Relaxed structures: NpSi3

In NpSi3, one Np atom in 8 was replaced by Sr or Ta. All runs used one cell of 32 atoms, in which the atoms and the lattice relaxed.

Sr substituting for Np in NpSi3 (P4/mmm), 1 in 8, spin-polarized, relaxed in PBEsol:
{"group": "I4/mmm", "cell": {"a": 7.997, "c": 15.846}, "sites": [["Np", "2a", 0, 0, 0], ["Np", "4c", 0, 0.5, 0], ["Np", "4d", 0, 0.5, 0.25], ["Np", "4e", 0, 0, 0.25], ["Si", "8f", 0.25, 0.25, 0.25], ["Si", "8h", 0.2457, 0.2457, 0], ["Si", "16n", 0, 0.2504, 0.1251], ["Si", "16n", 0, 0.2535, 0.3725], ["Sr", "2b", 0, 0, 0.5]]}

Sr substituting for Np in NpSi3 (P4/mmm), 1 in 8, spin-polarized, relaxed in r2SCAN (doubtful):
{"group": "I4/mmm", "cell": {"a": 8.178, "c": 16.055}, "sites": [["Np", "2a", 0, 0, 0], ["Np", "4c", 0, 0.5, 0], ["Np", "4d", 0, 0.5, 0.25], ["Np", "4e", 0, 0, 0.2498], ["Si", "8f", 0.25, 0.25, 0.25], ["Si", "8h", 0.2435, 0.2435, 0], ["Si", "16n", 0, 0.2502, 0.1247], ["Si", "16n", 0, 0.2545, 0.3722], ["Sr", "2b", 0, 0, 0.5]]}

Ta substituting for Np in NpSi3 (P4/mmm), 1 in 8, spin-polarized, relaxed in PBEsol:
{"group": "I4/mmm", "cell": {"a": 7.927, "c": 15.609}, "sites": [["Np", "2b", 0, 0, 0.5], ["Np", "4c", 0, 0.5, 0], ["Np", "4d", 0, 0.5, 0.25], ["Np", "4e", 0, 0, 0.2489], ["Si", "8f", 0.25, 0.25, 0.25], ["Si", "8h", 0.2476, 0.2476, 0], ["Si", "16n", 0, 0.2472, 0.1238], ["Si", "16n", 0, 0.2504, 0.3746], ["Ta", "2a", 0, 0, 0]]}

Ta substituting for Np in NpSi3 (P4/mmm), 1 in 8, spin-polarized, relaxed in r2SCAN:
{"group": "I4/mmm", "cell": {"a": 8.069, "c": 15.792}, "sites": [["Np", "2b", 0, 0, 0.5], ["Np", "4c", 0, 0.5, 0], ["Np", "4d", 0, 0.5, 0.25], ["Np", "4e", 0, 0, 0.249], ["Si", "8f", 0.25, 0.25, 0.25], ["Si", "8h", 0.2479, 0.2479, 0], ["Si", "16n", 0, 0.2457, 0.1228], ["Si", "16n", 0, 0.2495, 0.3745], ["Ta", "2a", 0, 0, 0]]}
